Relaxed structures: TiIrAs

Hydrostatic pressure was applied to TiIrAs. The atoms and the lattice relaxed at each pressure.

TiIrAs (F-43m), relaxed in mBEEF (VASP):
{"group": "F-43m", "cell": {"a": 5.851}, "sites": [["As", "4b", 0, 0, 0.5], ["Ir", "4c", 0.25, 0.25, 0.25], ["Ti", "4a", 0, 0, 0]]}

TiIrAs (F-43m), at 2 GPa, relaxed in HSE06 (our DFT code):
{"group": "F-43m", "cell": {"a": 5.857}, "sites": [["As", "4b", 0, 0, 0.5], ["Ir", "4c", 0.25, 0.25, 0.25], ["Ti", "4a", 0, 0, 0]]}

TiIrAs (F-43m), at 2 GPa, relaxed in PBEsol (VASP):
{"group": "F-43m", "cell": {"a": 5.855}, "sites": [["As", "4b", 0, 0, 0.5], ["Ir", "4c", 0.25, 0.25, 0.25], ["Ti", "4a", 0, 0, 0]]}

TiIrAs (F-43m), at 2 GPa, relaxed in r2SCAN (our DFT code):
{"group": "F-43m", "cell": {"a": 5.88}, "sites": [["As", "4b", 0, 0, 0.5], ["Ir", "4c", 0.25, 0.25, 0.25], ["Ti", "4a", 0, 0, 0]]}

TiIrAs (F-43m), at 2 GPa, relaxed in mBEEF (VASP):
{"group": "F-43m", "cell": {"a": 5.831}, "sites": [["As", "4b", 0, 0, 0.5], ["Ir", "4c", 0.25, 0.25, 0.25], ["Ti", "4a", 0, 0, 0]]}

TiIrAs (F-43m), at 2 GPa, relaxed in LDA (SIESTA):
{"group": "F-43m", "cell": {"a": 5.825}, "sites": [["As", "4b", 0, 0, 0.5], ["Ir", "4c", 0.25, 0.25, 0.25], ["Ti", "4a", 0, 0, 0]]}

TiIrAs (F-43m), at 4 GPa, relaxed in HSE06 (our DFT code):
{"group": "F-43m", "cell": {"a": 5.838}, "sites": [["As", "4b", 0, 0, 0.5], ["Ir", "4c", 0.25, 0.25, 0.25], ["Ti", "4a", 0, 0, 0]]}

TiIrAs (F-43m), at 4 GPa, relaxed in PBEsol (VASP):
{"group": "F-43m", "cell": {"a": 5.835}, "sites": [["As", "4b", 0, 0, 0.5], ["Ir", "4c", 0.25, 0.25, 0.25], ["Ti", "4a", 0, 0, 0]]}

TiIrAs (F-43m), at 4 GPa, relaxed in r2SCAN (our DFT code):
{"group": "F-43m", "cell": {"a": 5.86}, "sites": [["As", "4b", 0, 0, 0.5], ["Ir", "4c", 0.25, 0.25, 0.25], ["Ti", "4a", 0, 0, 0]]}

TiIrAs (F-43m), at 4 GPa, relaxed in mBEEF (VASP):
{"group": "F-43m", "cell": {"a": 5.812}, "sites": [["As", "4b", 0, 0, 0.5], ["Ir", "4c", 0.25, 0.25, 0.25], ["Ti", "4a", 0, 0, 0]]}

TiIrAs (F-43m), at 4 GPa, relaxed in LDA (SIESTA):
{"group": "F-43m", "cell": {"a": 5.807}, "sites": [["As", "4b", 0, 0, 0.5], ["Ir", "4c", 0.25, 0.25, 0.25], ["Ti", "4a", 0, 0, 0]]}

TiIrAs (F-43m), at 8 GPa, relaxed in HSE06 (our DFT code):
{"group": "F-43m", "cell": {"a": 5.803}, "sites": [["As", "4b", 0, 0, 0.5], ["Ir", "4c", 0.25, 0.25, 0.25], ["Ti", "4a", 0, 0, 0]]}

TiIrAs (F-43m), at 8 GPa, relaxed in PBEsol (VASP):
{"group": "F-43m", "cell": {"a": 5.799}, "sites": [["As", "4b", 0, 0, 0.5], ["Ir", "4c", 0.25, 0.25, 0.25], ["Ti", "4a", 0, 0, 0]]}

TiIrAs (F-43m), at 8 GPa, relaxed in r2SCAN (our DFT code):
{"group": "F-43m", "cell": {"a": 5.823}, "sites": [["As", "4b", 0, 0, 0.5], ["Ir", "4c", 0.25, 0.25, 0.25], ["Ti", "4a", 0, 0, 0]]}

TiIrAs (F-43m), at 8 GPa, relaxed in LDA (GPAW):
{"group": "F-43m", "cell": {"a": 5.759}, "sites": [["As", "4b", 0, 0, 0.5], ["Ir", "4c", 0.25, 0.25, 0.25], ["Ti", "4a", 0, 0, 0]]}

TiIrAs (F-43m), at 8 GPa, relaxed in mBEEF (VASP):
{"group": "F-43m", "cell": {"a": 5.777}, "sites": [["As", "4b", 0, 0, 0.5], ["Ir", "4c", 0.25, 0.25, 0.25], ["Ti", "4a", 0, 0, 0]]}
